Relaxed structures: GeSb2SeTe3

The amount of Sn in a sheet of GeSb2SeTe3 was varied, by putting it in place of one Sb atom (next to 6 Te) in cells of 28 and 14 atoms. In each cell the atoms and the in-plane lattice relaxed.

Sn substituting for Sb (next to 6 Te) in a sheet of GeSb2SeTe3, 12.5% Sn, relaxed in LDA (VASP):
28
Lattice="-4.1046 -7.1093 0 8.2092 0 0 0 0 23.7467" pbc="T T F"
Te -2.053 -3.555 6.589
Te 2.053 -3.555 6.589
Te 0 0 6.589
Te 4.105 0 6.589
Ge 0 -4.737 8.004
Ge 4.105 -4.74 8.026
Ge 2.05 -1.186 8.004
Ge 6.159 -1.186 8.004
Se -2.061 -5.919 9.888
Se 2.061 -5.919 9.888
Se 0 -2.37 9.886
Se 4.105 -2.38 9.888
Sb 4.105 -7.104 11.399
Sb 2.057 -3.557 11.399
Sb 6.153 -3.557 11.399
Sb 4.105 0 11.485
Te 0 -4.738 13.386
Te 4.105 -4.74 13.401
Te 2.051 -1.186 13.386
Te 6.158 -1.186 13.386
Sb -2.059 -5.921 15.458
Sb 2.059 -5.921 15.458
Sn 0 -2.37 15.471
Sb 4.105 -2.377 15.458
Te 4.105 -7.087 17.194
Te 2.072 -3.566 17.194
Te 6.137 -3.566 17.194
Te 4.105 0 17.202

Sn substituting for Sb (next to 6 Te) in a sheet of GeSb2SeTe3, 25% Sn, relaxed in LDA (VASP):
14
Lattice="6.1525 3.5521 0 -2.0407 3.5346 0 0 0 23.7467" pbc="T T F"
Te 0.028 0.016 6.557
Te 2.077 3.555 6.578
Ge 0.027 2.372 8.017
Ge 4.15 2.396 7.986
Se 2.025 1.169 9.878
Se 4.104 4.726 9.864
Sb 0 0 11.387
Sb 2.046 3.537 11.47
Te 0.007 2.36 13.385
Te 4.1 2.367 13.39
Sb 2.025 1.169 15.487
Sn 4.084 4.714 15.486
Te 0 0 17.197
Te 2.024 3.525 17.224
